Trigonal NaLiZn2Cl6 from first principles

This crystal was derived from NaMnCl3 (R-3) by replacing 50% of the Na by Li in an ordered pattern, then replacing Mn by Zn.

Method
Our DFT code relaxed the cell in r2SCAN, with our DFT code's soft PAW datasets, plane waves to 500 eV, Gaussian smearing of 0.02 eV. That geometry also served for the hybrid HSE06 (Quantum ESPRESSO) and LDA+U (VASP; U = 4 eV on Mn d, U = 4.3 eV on Fe d, U = 3.32 eV on Co d, U = 5.3 eV on Ni d, U = 5 eV on Zn d). A copy was also relaxed with PBEsol (our DFT code).

Computing times, on virtual CPUs of a shared AMD EPYC server
Method | k-points | One run
r2SCAN (our DFT code) | 5×5×5 | 63 s on 1 CPU
PBEsol (our DFT code) | 5×5×5 | 42 s on 1 CPU
LDA+U (VASP) | 5×5×5 | not given
r2SCAN+rVV10 (our DFT code) | 5×5×5 | 46 s on 1 CPU
MVS (VASP) | 5×5×5 | not given
HSE06 (Quantum ESPRESSO) | 3×3×3 | not given
HISS (our DFT code) | 3×3×3 | 67 s on 1 CPU
HSE06 (our DFT code) | 3×3×3 | 62 s on 1 CPU
HSE06+BSE (VASP) | 4×4×4 | not given
One run is the wall time to compute the 10-atom cell from scratch, at fixed geometry with those k-points, plus any analysis of its bands, orbitals and charges, which differs between methods. Semilocal runs correct the energies, forces and stresses of HISS (our DFT code) and HSE06 (our DFT code) for a coarse k-mesh, and a single run's time leaves them out. The time of a method with +BSE in its name includes its semilocal bands and screening, but not the run whose gap it borrows.

An atom moved by 2.5 Å as the cell relaxed, so its bonds may not be those that it was built with. The HSE06 k-mesh misses a band edge, which was reached by a step of 0.18 eV along the r2SCAN bands.

Structure
Trigonal, R3 (No. 146, hexagonal axes), with a = 6.230 Å, c = 19.683 Å
Li 3a (0, 0, 0.0258)
Na 3a (0, 0, 0.8523)
Cl 9b (0.0060, 0.3301, 0.2791), 9b (0.6532, 0.0031, 0.0858)
Zn 3a (0, 0, 0.3503), 3a (0, 0, 0.6768)

Stability
At 0 K, PBEsol finds no imaginary vibration at the zone centre.

Properties
Band gap (eV): r2SCAN gives 5.08, HSE06 gives 5.72, PBEsol gives 4.30, LDA+U gives 4.20
Formation energy (eV/atom): r2SCAN gives −1.637, PBEsol gives −1.440
Volume per atom (Å³): r2SCAN gives 22.05, PBEsol gives 21.90
Bulk modulus (GPa): r2SCAN gives 23, PBEsol gives 22
Harmonic-mean electron mass (m_e): r2SCAN gives 0.462, PBEsol gives 0.427
Shear modulus (GPa): r2SCAN gives 12, PBEsol gives 11
Debye temperature from elasticity (K): r2SCAN gives 246, PBEsol gives 235

In r2SCAN the gap is nearly direct; the valence edge is mainly Cl p; the conduction edge is mainly Zn s and Cl s. Excitons were added by the Bethe-Salpeter equation (HSE06+BSE, in VASP), on r2SCAN bands moved rigidly to the gap of HSE06. In tests, such excitons' binding energies lay 10 to 90% above those of published calculations. The ions are held still. In a polar crystal their screening weakens the real binding, at times severalfold if it is well under 1 eV. The equation's k-mesh and limited bands can put its refractive index 5% off, or 10% near the absorption edge. HSE06's gap is often 1 to 3 eV too narrow in a wide-gap crystal, and about 1 eV in a thin film, which puts the excitons too low by as much, and an index up to 15% too high. In HSE06+BSE, the lowest direct exciton's binding energy is 1.30 eV, the lowest bright exciton's energy is 4.77 eV and the mean refractive index at 589 nm is 1.89. The binding energy counts from the smallest direct gap, and that exciton is dark or weak.